SrLaAu2Ga2 (P-3m1)

This crystal was derived from SrYAu2Ga2 (P-3m1) by replacing Y by La. Relaxed with PBEsol (GPAW) in place of PBEsol (our DFT code), this cell has proportions that differ by 4%, so its geometry is uncertain.

We optimised the atoms and lattice with plane-wave PBEsol in our DFT code, keeping the symmetry. For comparison we relaxed it with the hybrid HSE06 (our DFT code), the machine-learned potential MACE-MPA-0 and r2SCAN (our DFT code).

Computing times, on virtual CPUs of a shared Intel Xeon server
Method | k-points | One run
PBEsol (our DFT code) | 9×9×5 | 61 s on 1 CPU
r2SCAN (our DFT code) | 9×9×5 | 77 s on 2 CPUs
HSE06 (our DFT code) | 7×7×4 | 3.3 min on 16 CPUs
MACE-MPA-0 | n/a | 1 s on 1 CPU
One run is the wall time to compute the 6-atom cell from scratch, at fixed geometry with those k-points, plus any analysis of its bands, orbitals and charges, which differs between methods.

HSE06 tends to make a metal's bands too wide and its moments too large, so a GGA is often nearer to measurement. The density of states is a broadened average over interpolated bands, and can be 20% or more from the value at the Fermi level itself.

The crystal is trigonal (P-3m1). Its primitive cell in POSCAR format:
SrLaAu2Ga2
1.0
4.5544 0 0
-2.2772 3.9442 0
0 0 7.9284
Ga Sr La Au
2 1 1 2
Direct
0.3333 0.6667 0.7316
0.6667 0.3333 0.2684
0 0 0
0 0 0.5
0.3333 0.6667 0.2662
0.6667 0.3333 0.7338

At 0 K, PBEsol finds no imaginary vibration at the zone centre, though MACE-MPA-0 finds a vibration that is very soft or unstable.

Formation energy (eV/atom): PBEsol gives −0.713, HSE06 gives −0.735, MACE-MPA-0 gives −0.726, r2SCAN gives −0.782
Volume per atom (Å³): PBEsol gives 23.74, HSE06 gives 24.48, MACE-MPA-0 gives 24.90, r2SCAN gives 24.70
Bulk modulus (GPa): MACE-MPA-0 gives 49
Density of states at E_F (states/eV per atom): PBEsol gives 0.82, HSE06 gives 0.58, r2SCAN gives 0.77
Highest phonon at Γ (cm⁻¹): PBEsol gives 172, MACE-MPA-0 gives 151, r2SCAN gives 169

It has no band gap in PBEsol. It has none in HSE06 either. Local-orbital BLYP in the program SIESTA disagrees on the volume per atom, giving 26.69 Å³.